Relaxed structures: VPtSi

Films of VPtSi with (110) faces were cut to different thicknesses. Each has the bulk's composition, and bare surfaces. Indices refer to the conventional cell of the ordered crystal (F-43m). The in-plane lattice was held at the bulk's, and all atoms relaxed.

The (110) surface of VPtSi (F-43m), 8.2 Å film, spin-polarized, relaxed in PBEsol (VASP):
12
Lattice="5.759 0 0 0 4.0723 0 0 0 19.1198" pbc="T T F"
Si 1.44 0 6.548
V 4.383 0 6.459
Pt 2.89 2.036 6.636
V 1.378 2.036 8.528
Si 4.33 2.036 8.509
Pt 5.735 0 8.626
Pt 2.855 2.036 10.493
Si 1.45 0 10.61
V 4.258 0 10.592
Pt 0.011 0 12.484
Si 4.319 2.036 12.572
V 1.504 2.036 12.66
